Sr2RuTaO6 (P4/mmm)

Sr2RuTaO6 was modelled from Pb2BiTaO6 (Pmm2; itself made from PbTiO3 by substitution) by replacing Bi by Ru, then replacing Pb by Sr.

How was it computed?
PBEsol: plane-wave DFT (VASP), gave the structure
MACE-MPA-0: machine-learned potential, relaxed for itself

Computing times, on virtual CPUs of a shared server
Method | k-points | One run
PBEsol (VASP) | 8×4×8 | 3.1 min on 6 CPUs
MACE-MPA-0 | n/a | under 1 s on 1 CPU
One run is the wall time to compute the 10-atom cell from scratch, at fixed geometry with those k-points, plus any analysis of its bands, orbitals and charges, which differs between methods.

A machine-learned potential finds that this structure, once disturbed, distorts and gains at least 14 meV per atom. The density of states is a broadened average over interpolated bands, and can be 20% or more from the value at the Fermi level itself. PBEsol often misses the gap of magnetic compounds like this one. The spins were started parallel, and another order may lie lower.

What does the calculation predict?
Property | PBEsol | MACE-MPA-0
Formation energy (eV/atom) | −2.558 | −2.580
Spin moment per atom (μB) | 0.10 | n/a
Volume per atom (Å³) | 12.58 | 13.29
Bulk modulus (GPa) | n/a | 159
Density of states at E_F (states/eV per atom) | 0.28 | n/a

It has no band gap in PBEsol, and the states at the Fermi level are mainly Ru d and O p.

What is known of its stability?
At 0 K, MACE-MPA-0 finds it unstable, with imaginary vibration in a supercell of 40 atoms (down to 142i cm⁻¹).

Where are the atoms?
The crystal is tetragonal (P4/mmm). Its primitive cell in extended XYZ format, in Å:
10
Lattice="3.9859 0 0 0 7.9159 0 0 0 3.9859" pbc="T T T"
O 1.993 5.969 1.841
O 0 0 1.841
O 1.993 0 3.834
O 1.993 1.947 1.841
O 0 3.958 1.841
O 1.993 3.958 3.834
Ta 1.993 0 1.841
Sr 0 5.72 3.834
Sr 0 2.196 3.834
Ru 1.993 3.958 1.841